Relaxed structures: InGaN2

In InGaN2, every In atom was replaced by Al, Sc, As or Y. Each began in the structure of InGaN2, and the atoms and the lattice relaxed within its symmetry.

AsGaN2 (P3m1), held on the lattice of InGaN2, relaxed in PBEsol (VASP):
{"group": "P3m1", "cell": {"a": 3.354, "c": 5.501}, "sites": [["As", "1c", "2/3", "1/3", 0.9831], ["Ga", "1a", 0, 0, 0.4944], ["N", "1a", 0, 0, 0.8544], ["N", "1c", "2/3", "1/3", 0.418]]}
